Relaxed structures: GaAlN2

In GaAlN2, every Al atom was replaced by Sc or In. Each began in the structure of GaAlN2, and the atoms and the lattice relaxed within its symmetry.

GaAlN2 (P3m1), relaxed in vdW-DF-cx (VASP):
{"group": "P3m1", "cell": {"a": 3.151, "c": 5.107}, "sites": [["Al", "1a", 0, 0, 0.4971], ["Ga", "1c", "2/3", "1/3", 0.9996], ["N", "1a", 0, 0, 0.8693], ["N", "1c", "2/3", "1/3", 0.3841]]}

GaScN2 (P3m1), relaxed in vdW-DF-cx (VASP):
{"group": "P3m1", "cell": {"a": 3.366, "c": 5.242}, "sites": [["Ga", "1c", "2/3", "1/3", 0.9982], ["N", "1a", 0, 0, 0.8949], ["N", "1c", "2/3", "1/3", 0.3698], ["Sc", "1a", 0, 0, 0.487]]}

GaInN2 (P3m1), relaxed in vdW-DF-cx (VASP):
{"group": "P3m1", "cell": {"a": 3.359, "c": 5.518}, "sites": [["Ga", "1c", "2/3", "1/3", 0.0021], ["In", "1a", 0, 0, 0.5011], ["N", "1a", 0, 0, 0.8956], ["N", "1c", "2/3", "1/3", 0.3512]]}

GaScN2 (P3m1), held on the lattice of GaAlN2, relaxed in vdW-DF-cx (VASP):
{"group": "P3m1", "cell": {"a": 3.151, "c": 5.107}, "sites": [["Ga", "1c", "2/3", "1/3", 0.9974], ["N", "1a", 0, 0, 0.8942], ["N", "1c", "2/3", "1/3", 0.3623], ["Sc", "1a", 0, 0, 0.4962]]}

GaScN2 (P3m1), held on the lattice of GaAlN2, relaxed in LDA (CP2K):
{"group": "P3m1", "cell": {"a": 3.123, "c": 5.07}, "sites": [["Ga", "1c", "2/3", "1/3", 0.9974], ["N", "1a", 0, 0, 0.8931], ["N", "1c", "2/3", "1/3", 0.3633], ["Sc", "1a", 0, 0, 0.4962]]}
